Relaxed structures: PdAuNiSn2

Films of PdAuNiSn2 with (11-20) faces were cut to different thicknesses. Each has the bulk's composition, and bare surfaces. The in-plane lattice was held at the bulk's, and all atoms relaxed.

The (11-20) surface of PdAuNiSn2 (P3m1), 4.4 Å film, relaxed in r2SCAN:
20
Lattice="10.9324 0 0 0 7.5936 0 0 0 15.1816" pbc="T T F"
Sn 7.219 0.995 6.329
Sn 1.596 1.236 6.288
Pd 6.784 3.818 6.282
Sn 3.942 3.967 6.39
Sn 9.465 3.987 6.399
Ni 1.248 3.939 6.585
Pd 2.675 6.331 6.785
Au 10.818 6.291 6.846
Au 5.469 6.233 6.869
Ni 8.178 6.233 6.983
Ni 8.178 2.436 8.199
Au 5.469 2.436 8.313
Au 10.818 2.494 8.335
Pd 2.675 2.534 8.397
Ni 1.248 0.142 8.596
Sn 3.942 0.17 8.791
Sn 9.465 0.19 8.782
Pd 6.784 0.021 8.899
Sn 7.219 4.792 8.853
Sn 1.596 5.033 8.894

The (11-20) surface of PdAuNiSn2 (P3m1), 4.4 Å film, relaxed in PBEsol:
20
Lattice="10.8412 0 0 0 7.5633 0 0 0 15.1816" pbc="T T F"
Sn 7.129 1.008 6.337
Sn 1.561 1.228 6.292
Pd 6.723 3.801 6.296
Sn 3.924 3.942 6.426
Sn 9.395 3.959 6.43
Ni 1.239 3.918 6.581
Au 5.438 6.225 6.82
Pd 2.657 6.298 6.777
Au 10.741 6.273 6.811
Ni 8.109 6.208 6.956
Ni 8.109 2.426 8.226
Au 5.438 2.443 8.362
Pd 2.657 2.516 8.405
Au 10.741 2.491 8.371
Ni 1.239 0.136 8.601
Sn 3.924 0.16 8.756
Sn 9.395 0.177 8.752
Sn 7.129 4.79 8.845
Pd 6.723 0.019 8.885
Sn 1.561 5.009 8.889

The (11-20) surface of PdAuNiSn2 (P3m1), 6.5 Å film, relaxed in r2SCAN:
30
Lattice="10.9324 0 0 0 7.5936 0 0 0 17.3633" pbc="T T F"
Sn 7.373 1.075 6.299
Sn 1.501 1.244 6.402
Pd 6.877 3.651 6.395
Sn 3.953 3.904 6.511
Sn 9.54 3.949 6.465
Ni 1.244 3.746 6.559
Au 5.487 6.192 6.699
Pd 2.67 6.342 6.713
Au 10.826 6.357 6.692
Ni 8.194 6.297 6.81
Ni 1.193 0.135 8.682
Sn 3.961 0.089 8.682
Sn 9.433 0.136 8.682
Pd 6.648 0.201 8.682
Pd 2.636 2.472 8.682
Ni 8.122 2.456 8.682
Au 10.731 2.608 8.682
Au 5.376 2.734 8.682
Sn 7.222 4.944 8.682
Sn 1.535 5.021 8.682
Ni 8.194 6.297 10.553
Au 5.487 6.192 10.664
Pd 2.67 6.342 10.651
Au 10.826 6.357 10.671
Ni 1.244 3.746 10.804
Sn 3.953 3.904 10.853
Sn 9.54 3.949 10.898
Sn 1.501 1.244 10.961
Pd 6.877 3.651 10.969
Sn 7.373 1.075 11.065

The (11-20) surface of PdAuNiSn2 (P3m1), 6.5 Å film, relaxed in PBEsol:
30
Lattice="10.8412 0 0 0 7.5633 0 0 0 17.3633" pbc="T T F"
Sn 7.291 1.078 6.295
Sn 1.485 1.24 6.407
Pd 6.784 3.649 6.404
Sn 3.93 3.891 6.532
Sn 9.447 3.92 6.51
Ni 1.235 3.747 6.561
Au 5.447 6.191 6.69
Pd 2.655 6.318 6.714
Au 10.743 6.323 6.685
Ni 8.124 6.264 6.798
Ni 1.198 0.124 8.682
Sn 3.941 0.091 8.682
Sn 9.364 0.117 8.682
Pd 6.629 0.188 8.682
Pd 2.615 2.471 8.682
Ni 8.061 2.464 8.682
Au 10.665 2.564 8.682
Au 5.347 2.674 8.682
Sn 7.131 4.939 8.682
Sn 1.515 5.011 8.682
Pd 2.655 6.318 10.65
Ni 8.124 6.264 10.566
Au 5.447 6.191 10.674
Au 10.743 6.323 10.679
Ni 1.235 3.747 10.802
Sn 3.93 3.891 10.831
Sn 9.447 3.92 10.853
Sn 1.485 1.24 10.956
Pd 6.784 3.649 10.959
Sn 7.291 1.078 11.068

The (11-20) surface of PdAuNiSn2 (P3m1), 8.7 Å film, relaxed in r2SCAN:
40
Lattice="10.9324 0 0 0 7.5936 0 0 0 19.5449" pbc="T T F"
Sn 7.327 1.052 6.322
Sn 9.578 3.983 6.304
Sn 1.489 1.273 6.398
Pd 6.919 3.639 6.361
Sn 3.931 3.893 6.473
Ni 1.263 3.774 6.568
Au 10.864 6.38 6.599
Au 5.508 6.156 6.659
Ni 8.244 6.307 6.732
Pd 2.701 6.352 6.712
Au 5.384 2.578 8.518
Au 10.696 2.672 8.61
Sn 7.333 4.969 8.607
Pd 6.688 0.008 8.742
Ni 1.203 0.076 8.672
Sn 3.966 0.057 8.697
Sn 9.481 0.09 8.651
Ni 8.095 2.408 8.74
Pd 2.626 2.533 8.731
Sn 1.493 5.081 8.703
Sn 1.493 1.284 10.842
Pd 6.688 3.805 10.803
Sn 3.966 3.854 10.848
Ni 8.095 6.204 10.805
Pd 2.626 6.33 10.813
Sn 7.333 1.172 10.938
Ni 1.203 3.873 10.873
Sn 9.481 3.887 10.894
Au 10.696 6.469 10.935
Au 5.384 6.375 11.027
Ni 8.244 2.51 12.813
Pd 2.701 2.555 12.833
Au 5.508 2.359 12.886
Au 10.864 2.584 12.946
Ni 1.263 7.571 12.977
Sn 3.931 0.096 13.072
Sn 1.489 5.069 13.147
Sn 9.578 0.186 13.241
Sn 7.327 4.849 13.223
Pd 6.919 7.435 13.184

The (11-20) surface of PdAuNiSn2 (P3m1), 8.7 Å film, relaxed in PBEsol:
40
Lattice="10.8412 0 0 0 7.5633 0 0 0 19.5449" pbc="T T F"
Sn 7.221 1.048 6.268
Sn 1.451 1.247 6.386
Pd 6.757 3.629 6.407
Sn 3.922 3.875 6.524
Sn 9.449 3.899 6.45
Ni 1.236 3.758 6.597
Au 10.779 6.296 6.596
Au 5.47 6.172 6.656
Pd 2.682 6.308 6.717
Ni 8.167 6.273 6.716
Sn 9.42 0.103 8.598
Ni 8.048 2.449 8.633
Au 5.358 2.573 8.631
Sn 7.267 4.998 8.636
Ni 1.218 0.07 8.659
Sn 3.947 0.055 8.69
Pd 6.686 0.052 8.715
Pd 2.613 2.517 8.69
Au 10.648 2.643 8.719
Sn 1.494 5.063 8.724
Sn 1.494 1.281 10.821
Pd 6.686 3.834 10.83
Au 10.648 6.424 10.826
Sn 7.267 1.216 10.909
Sn 3.947 3.837 10.855
Ni 1.218 3.852 10.886
Sn 9.42 3.885 10.947
Ni 8.048 6.23 10.912
Pd 2.613 6.298 10.855
Au 5.358 6.355 10.914
Pd 2.682 2.526 12.828
Ni 8.167 2.492 12.829
Au 5.47 2.39 12.889
Au 10.779 2.514 12.949
Ni 1.236 7.54 12.948
Sn 3.922 0.093 13.021
Sn 9.449 0.118 13.095
Pd 6.757 7.41 13.138
Sn 1.451 5.029 13.159
Sn 7.221 4.83 13.277
